Relaxed structures: Mg2CdSn3O6

One point defect at a time was put into Mg2CdSn3O6: O vacancy (site 3 of 3); Mg vacancy (site 2 of 2); Cd vacancy. The perfect cell has 48 atoms. Its lattice was held, and the atoms relaxed.

Mg2CdSn3O6 (Cm), relaxed in r2SCAN+D3(BJ):
{"group": "Cm", "cell": {"a": 14.321, "b": 5.403, "c": 5.427, "beta": 101.25}, "sites": [["Cd", "2a", 0.2942, 0.5, 0.3381], ["Mg", "2a", 0.139, 0, 0.9358], ["Mg", "2a", 0.4746, 0, 0.5986], ["O", "4b", 0.0805, 0.2502, 0.6773], ["O", "4b", 0.2466, 0.2441, 0.0036], ["O", "4b", 0.4193, 0.2449, 0.3325], ["Sn", "2a", 0.0338, 0, 0.3585], ["Sn", "2a", 0.1978, 0.5, 0.718], ["Sn", "2a", 0.3676, 0, 0.0242]]}

Mg2CdSn3O6 (Cm), relaxed in rVV10:
{"group": "Cm", "cell": {"a": 14.571, "b": 5.524, "c": 5.505, "beta": 100.67}, "sites": [["Cd", "2a", 0.2949, 0.5, 0.3361], ["Mg", "2a", 0.1396, 0, 0.9304], ["Mg", "2a", 0.4762, 0, 0.5945], ["O", "4b", 0.0799, 0.2505, 0.6802], ["O", "4b", 0.2455, 0.2432, 0.0055], ["O", "4b", 0.4193, 0.2438, 0.3349], ["Sn", "2a", 0.0339, 0, 0.3561], ["Sn", "2a", 0.1981, 0.5, 0.7189], ["Sn", "2a", 0.3679, 0, 0.0227]]}

A neutral O vacancy (site 3 of 3) in Mg2CdSn3O6 (Cm), 48-atom cell, relaxed in r2SCAN+D3(BJ):
47
Lattice="5.6869 2.7014 5.7637 -8.5944 2.7014 4.6933 0 -10.8058 0" pbc="T T T"
O -1.641 -9.423 1.65
O -1.638 -6.776 1.648
O -1.641 -4.016 1.652
O -1.664 -1.366 1.687
Sn -0.039 -5.395 1.894
Sn -0.048 -0.008 1.917
Mg -1.205 -8.106 3.077
Mg -1.224 -2.711 3.114
Sn -5.365 -5.334 3.387
Sn -5.375 0.015 3.468
O 0.187 -6.767 3.609
O 0.189 -4.061 3.599
O 0.184 -1.364 3.611
O 0.156 1.335 3.636
Sn 1.841 -2.697 3.904
Sn 1.78 -8.133 3.977
Mg -6.517 -8.045 4.519
Mg -6.544 -2.661 4.508
O -5.01 -6.748 4.909
Mg 0.655 -5.403 5.009
O -5.149 -4.02 5.002
O -5.081 -1.355 4.977
O -5.085 1.424 4.996
Mg 0.599 -0.027 5.061
Sn -3.398 2.727 5.142
Sn -3.431 -2.743 5.186
O 2.078 -6.728 5.497
O 2.091 -4.084 5.477
O 2.08 -1.317 5.483
O 2.025 1.317 5.546
Sn 3.775 -5.406 5.739
Sn 3.729 0.018 5.777
Cd -4.891 -5.466 6.776
O -3.113 -1.54 6.839
O -3.092 -6.982 6.894
O -3.094 -4.168 6.896
Cd -4.553 0.24 6.887
Sn -1.604 0.015 7.143
Sn -1.483 -5.47 7.151
Cd 2.256 -2.696 7.273
Cd 2.233 2.726 7.327
Mg -2.688 -2.763 8.313
Mg -2.736 2.724 8.476
O -1.235 -4.019 8.832
O -1.327 -1.311 8.833
O -1.332 1.416 8.868
O -1.341 4.099 8.911

A neutral O vacancy (site 3 of 3) in Mg2CdSn3O6 (Cm), 48-atom cell, relaxed in rVV10:
47
Lattice="5.813 2.762 5.8944 -8.7114 2.762 4.7272 0 -11.0481 0" pbc="T T T"
O -1.657 -9.629 1.674
O -1.66 -6.931 1.68
O -1.669 -4.097 1.675
O -1.693 -1.401 1.718
Sn -0.03 -5.511 1.913
Sn -0.034 -0.016 1.937
Mg -1.169 -8.291 3.093
Mg -1.212 -2.774 3.141
Sn -5.425 -5.437 3.42
Sn -5.44 0.021 3.509
O 0.207 -6.93 3.68
O 0.175 -4.164 3.677
O 0.178 -1.4 3.689
O 0.168 1.36 3.707
Sn 1.888 -2.762 3.975
Sn 1.838 -8.323 4.058
Mg -6.571 -8.211 4.547
Mg -6.628 -2.712 4.525
O -5.056 -6.892 4.969
O -5.167 -1.388 5.032
Mg 0.711 -5.532 5.065
O -5.244 -4.1 5.082
Mg 0.646 -0.031 5.121
O -5.137 1.473 5.064
Sn -3.41 -8.237 5.176
Sn -3.469 -2.797 5.245
O 2.129 -6.877 5.606
O 2.133 -4.186 5.589
O 2.125 -1.342 5.589
O 2.06 1.34 5.665
Sn 3.876 -5.527 5.845
Sn 3.817 0.02 5.889
Cd -4.914 -5.596 6.864
O -3.145 -1.606 6.948
O -3.097 -7.198 7.003
O -3.098 -4.289 7.031
Cd -4.551 0.273 6.993
Sn -1.452 -5.606 7.264
Sn -1.584 0.005 7.257
Cd 2.344 -2.758 7.39
Cd 2.321 2.792 7.454
Mg -2.656 -2.836 8.421
Mg -2.712 2.814 8.634
O -1.2 -4.09 9.005
O -1.319 -1.332 8.986
O -1.334 1.459 9.023
O -1.337 4.212 9.097

A neutral Mg vacancy (site 2 of 2) in Mg2CdSn3O6 (Cm), 48-atom cell, relaxed in r2SCAN+D3(BJ):
47
Lattice="5.6869 2.7014 5.7637 -8.5944 2.7014 4.6933 0 -10.8058 0" pbc="T T T"
O -1.697 -9.428 1.63
O -1.603 -6.779 1.59
O -1.592 -4.028 1.675
O -1.671 -1.377 1.702
Sn -0.008 -5.41 1.928
Sn -0.053 0.005 2.038
Mg -1.254 -8.079 3.052
Mg -1.179 -2.718 3.099
Sn -5.342 -5.412 3.425
Sn -5.363 0.02 3.444
O 0.234 -1.417 3.508
O 0.127 1.416 3.529
O 0.124 -6.737 3.62
O 0.201 -4.062 3.635
Sn 1.723 -8.193 3.972
Sn 1.783 -2.645 3.999
Mg -6.548 -8.091 4.524
Mg -6.5 -2.703 4.526
O -5.101 -6.777 4.986
Mg 0.63 -5.413 5.017
O -5.049 -4.022 4.957
O -5.043 -1.383 4.963
O -5.101 1.388 4.999
Sn -3.356 -2.713 5.2
Sn -3.404 2.723 5.223
O 2.028 -6.737 5.475
O 2.059 -4.111 5.511
O 2.203 -1.401 5.538
O 2.157 1.366 5.513
Sn 3.73 -5.435 5.719
Sn 3.656 0.01 5.8
Cd -4.926 -5.374 6.798
Cd -4.888 -0.023 6.79
O -3.119 -6.772 6.9
O -3.099 -4.016 6.88
O -3.057 -1.372 6.864
O -3.091 1.385 6.893
Sn -1.511 -5.4 7.139
Sn -1.487 0.016 7.159
Cd 2.291 -2.726 7.303
Cd 2.229 2.702 7.28
Mg -2.69 -2.698 8.337
Mg -2.7 2.717 8.348
O -1.284 -4.046 8.848
O -1.27 -1.349 8.856
O -1.304 1.368 8.89
O -1.305 4.062 8.869

A neutral Mg vacancy (site 2 of 2) in Mg2CdSn3O6 (Cm), 48-atom cell, relaxed in rVV10:
47
Lattice="5.813 2.762 5.8944 -8.7114 2.762 4.7272 0 -11.0481 0" pbc="T T T"
O -1.615 -6.93 1.6
O -1.726 -9.623 1.659
O -1.614 -4.111 1.704
O -1.708 -1.404 1.755
Sn 0.013 -5.523 1.938
Sn -0.05 0.007 2.087
Mg -1.235 -8.242 3.066
Mg -1.16 -2.787 3.125
Sn -5.41 -5.531 3.468
Sn -5.444 0.016 3.49
O 0.25 -1.458 3.571
O 0.117 1.457 3.607
O 0.13 -6.883 3.686
O 0.215 -4.148 3.709
Sn 1.768 -8.393 4.067
Sn 1.841 -2.699 4.084
Mg -6.623 -8.273 4.538
Mg -6.563 -2.765 4.52
O -5.121 -4.107 5.034
O -5.112 -1.422 5.035
O -5.191 -6.934 5.064
Mg 0.683 -5.535 5.072
O -5.195 1.421 5.076
Sn -3.374 -2.772 5.273
Sn -3.436 2.777 5.3
O 2.064 -6.889 5.587
O 2.104 -4.212 5.623
O 2.248 -1.434 5.663
O 2.187 1.392 5.653
Sn 3.83 -5.558 5.816
Sn 3.74 0.015 5.91
Cd -4.961 -5.495 6.889
Cd -4.893 -0.029 6.883
O -3.142 -6.933 7.019
O -3.115 -4.104 7.002
O -3.055 -1.412 6.964
O -3.099 1.422 6.991
Sn -1.497 -5.526 7.247
Sn -1.401 0.017 7.191
Cd 2.384 -2.797 7.439
Cd 2.312 2.778 7.423
Mg -2.64 -2.745 8.437
Mg -2.667 2.76 8.454
O -1.266 -4.139 9.004
O -1.233 -1.39 9.013
O -1.301 4.155 9.029
O -1.279 1.408 9.053

A neutral Cd vacancy in Mg2CdSn3O6 (Cm), 48-atom cell, relaxed in r2SCAN+D3(BJ):
47
Lattice="5.6869 2.7014 5.7637 -8.5944 2.7014 4.6933 0 -10.8058 0" pbc="T T T"
O -1.553 -9.397 1.636
O -1.656 -6.782 1.629
O -1.523 -1.419 1.649
O -1.637 -4.042 1.654
Sn -0.061 -5.425 1.882
Sn -0.089 0.014 1.906
Mg -1.177 -8.107 3.052
Mg -1.173 -2.707 3.064
Sn -5.351 -5.403 3.403
O 0.164 -6.742 3.588
O 0.21 -4.056 3.568
Sn -5.6 0.01 3.641
O 0.191 -1.366 3.667
O 0.16 1.356 3.676
Sn 1.79 -2.694 3.987
Sn 1.799 -8.116 4.092
Mg -6.553 -2.766 4.512
Mg -6.545 -8.028 4.557
O -5.065 -1.397 4.937
O -5.046 1.401 4.946
O -5.051 -6.777 4.971
Mg 0.647 -5.397 4.985
O -5.081 -4.025 4.968
Mg 0.686 -0.004 5.025
Sn -3.309 -8.027 5.203
Sn -3.34 -2.775 5.198
O 2.017 -6.684 5.515
O 2.037 -4.067 5.507
O 2.104 -1.329 5.514
O 2.084 1.273 5.52
Sn 3.717 -5.505 5.766
Sn 3.755 0.084 5.789
Cd -4.949 -5.407 6.813
O -3.097 -1.402 6.838
O -3.064 1.377 6.849
O -3.076 -6.757 6.889
O -3.116 -4.024 6.889
Cd -4.842 0.006 6.851
Sn -1.504 -5.345 7.101
Sn -1.492 -0.055 7.061
Cd 2.273 -2.705 7.288
Mg -2.783 2.701 8.323
Mg -2.744 -2.697 8.364
O -1.302 -1.344 8.818
O -1.297 1.363 8.844
O -1.298 -4.045 8.851
O -1.31 4.056 8.881

A neutral Cd vacancy in Mg2CdSn3O6 (Cm), 48-atom cell, relaxed in rVV10:
47
Lattice="5.813 2.762 5.8944 -8.7114 2.762 4.7272 0 -11.0481 0" pbc="T T T"
O -1.536 -9.601 1.677
O -1.713 -6.945 1.694
O -1.695 -4.13 1.724
O -1.502 -1.469 1.673
Sn -0.055 -5.543 1.921
Sn -0.056 0.007 1.959
Mg -1.175 -8.285 3.129
Mg -1.164 -2.768 3.136
Sn -5.318 0.005 3.315
Sn -5.46 -5.52 3.475
O 0.163 -6.89 3.682
O 0.215 -4.137 3.661
O 0.198 -1.387 3.76
O 0.16 1.397 3.795
Sn 1.863 -2.756 4.049
Sn 1.845 -8.295 4.182
Mg -6.577 -8.307 4.501
Mg -6.575 -2.732 4.499
O -5.173 -6.936 5.046
O -5.169 -4.102 5.048
O -5.099 -1.414 4.968
O -5.104 1.424 4.966
Mg 0.67 -5.508 5.072
Mg 0.715 -0.011 5.128
Sn -3.403 -2.778 5.292
Sn -3.402 2.789 5.273
O 2.062 -6.826 5.634
O 2.085 -4.162 5.623
O 2.145 -1.367 5.639
O 2.156 1.283 5.617
Sn 3.785 -5.619 5.928
Sn 3.841 0.06 5.936
Cd -4.936 0.011 6.786
Cd -4.984 -5.524 6.885
O -3.147 -6.932 7.003
O -3.164 -4.106 7.032
O -3.131 -1.416 7.006
O -3.11 1.421 6.969
Sn -1.515 -5.509 7.236
Sn -1.492 -0.008 7.233
Cd 2.32 -2.77 7.44
Mg -2.645 2.76 8.429
Mg -2.699 -2.755 8.47
O -1.301 -4.134 9.027
O -1.298 -1.382 9.026
O -1.264 1.38 8.968
O -1.266 4.151 8.968
